Relaxed structures: InGaZnO4

In InGaZnO4, a fraction x of the Zn atoms was replaced by Cu. Every composition used one cell of 14 atoms with 2 of these sites, and the atoms and the lattice relaxed.

In2Ga2ZnCuO8 (Pm), spin-polarized, relaxed in PBEsol (VASP):
{"group": "Pm", "cell": {"a": 5.803, "b": 3.349, "c": 8.616, "beta": 102.78}, "sites": [["Cu", "1a", 0.0047, 0, 0.013], ["Ga", "1a", 0.4349, 0, 0.2932], ["Ga", "1b", 0.9273, 0.5, 0.2906], ["In", "1a", 0.2145, 0, 0.6514], ["In", "1b", 0.716, 0.5, 0.65], ["O", "1a", 0.0917, 0, 0.274], ["O", "1a", 0.3643, 0, 0.062], ["O", "1a", 0.5039, 0, 0.5226], ["O", "1a", 0.9233, 0, 0.7761], ["O", "1b", 0.0087, 0.5, 0.5203], ["O", "1b", 0.4202, 0.5, 0.7675], ["O", "1b", 0.5986, 0.5, 0.2942], ["O", "1b", 0.8491, 0.5, 0.0571], ["Zn", "1b", 0.4999, 0.5, 0.9998]]}
